Crystal record: Sc4Te7Se (Cm)

This crystal was built from ScTe2 (Immm) by replacing 12.5% of the Te by Se in an ordered pattern.

PBEsol: plane-wave DFT, gave the structure
HSE06: hybrid DFT, relaxed for itself
PET-OMat-S: machine-learned potential, relaxed for itself
r2SCAN: meta-GGA DFT, relaxed for itself

Computing times, on virtual CPUs of a shared AMD EPYC server
Method | k-points | One run
PBEsol | 6×5×6 | 2.1 min on 1 CPU
r2SCAN | 6×5×6 | 82 s on 2 CPUs
HSE06 | 6×5×6 | 1.8 min on 12 CPUs
PET-OMat-S | n/a | under 1 s on 1 CPU
One run is the wall time to compute the 12-atom cell from scratch, at fixed geometry with those k-points, plus any analysis of its bands, orbitals and charges, which differs between methods.

HSE06 tends to make a metal's bands too wide and its moments too large, so a GGA is often nearer to measurement. The density of states is a broadened average over interpolated bands, and can be 20% or more from the value at the Fermi level itself.

The crystal is monoclinic (Cm). Its primitive cell in POSCAR format:
Sc4Te7Se
1.0
3.8406 5.8025 0
3.8499 -5.8086 0
-1.9203 -2.9012 -6.7607
Sc Se Te
4 1 7
Direct
0.1317 0.5063 0.2609
0.624 0.9984 0.2605
0.3635 0.9984 0.7395
0.8708 0.5063 0.7391
0.1321 0.8676 0
0.6253 0.3729 0
0.3744 0.6258 0
0.883 0.1194 0
0.5396 0.7518 0.5803
0.0364 0.2506 0.5762
0.9593 0.7518 0.4197
0.4602 0.2506 0.4238

Property | PBEsol | HSE06 | PET-OMat-S | r2SCAN
Formation energy (eV/atom) | −1.069 | −1.173 | −1.017 | −1.168
Volume per atom (Å³) | 25.15 | 26.27 | 26.65 | 26.60
Bulk modulus (GPa) | 60 | n/a | 49 | 54
Density of states within 0.4 eV of E_F (states/eV per atom) | 0.36 | 0.23 | n/a | 0.32
Shear modulus (GPa) | 34 | n/a | 23 | 27
Debye temperature from elasticity (K) | 263 | n/a | 220 | 234

It has no band gap in PBEsol, and the states at the Fermi level are mainly Te p and Sc d. It has none in HSE06 either.

At 0 K, PBEsol finds no imaginary vibration at the zone centre. Its PBEsol energy of mixing from ScTe2 and ScSe2 in the Immm structure is +7 meV/atom.